Crystal record: W2CoNi (P4/mmm)

This crystal was derived from Fe2CoNi (P4/mmm; itself made from CoFe by substitution) by replacing Fe by W.

We optimised the atoms and lattice with plane-wave PBE in GPAW, keeping the symmetry. For comparison we relaxed it with the machine-learned potential PET-OMat-S, rSCAN (VASP) and LDA (VASP).

Computing times, on virtual CPUs of a shared server
Method | k-points | One run
PBE (GPAW) | 13×13×7 | 84 s on 6 CPUs
LDA (VASP) | 13×13×7 | not given
rSCAN (VASP) | 13×13×7 | not given
PET-OMat-S | n/a | under 1 s on 1 CPU
One run is the wall time to compute the 4-atom cell from scratch, at fixed geometry with those k-points, plus any analysis of its bands, orbitals and charges, which differs between methods.

A machine-learned potential finds that this structure, once disturbed, distorts and gains at least 145 meV per atom. The density of states is a broadened average over interpolated bands, and can be 20% or more from the value at the Fermi level itself. The Fermi velocity is from interpolated bands, which at times puts it 10 to 20% too low. Bulk W2CoNi was computed with parallel spins. At its relaxed geometry under PBE, one antiparallel start ends about 40 meV per magnetic atom lower, so the moment, gap and stability given are not the ground state's.

Formation energy (eV/atom): PBE gives 0.234, PET-OMat-S gives 0.233
Spin moment per atom (μB): PBE gives 0.27, rSCAN gives 0.48, LDA gives 0.00
Volume per atom (Å³): PBE gives 13.47, PET-OMat-S gives 13.47
Density of states at E_F (states/eV per atom): PBE gives 1.15, rSCAN gives 0.85, LDA gives 1.22
Highest phonon at Γ (cm⁻¹): PET-OMat-S gives 227
Mean Fermi velocity (10⁵ m/s): PBE gives 2.8, rSCAN gives 3.4, LDA gives 2.8

It has no band gap in PBE, and the states at the Fermi level are mainly W d, Co d and Ni d. The force field EAM has no result, as it relaxes the crystal to another structure.

At 0 K, PBE in the program VASP finds it unstable against strain, though LDA finds no imaginary vibration at the zone centre. In PBE it is unstable against its elements.

The crystal is tetragonal (P4/mmm). Its primitive cell in fractional coordinates:
a, b, c = 3.191, 3.191, 5.294 Å; α, β, γ = 90°, 90°, 90°
W 0 0 0.7495
W 0 0 0.2505
Co 0.5 0.5 0.5
Ni 0.5 0.5 0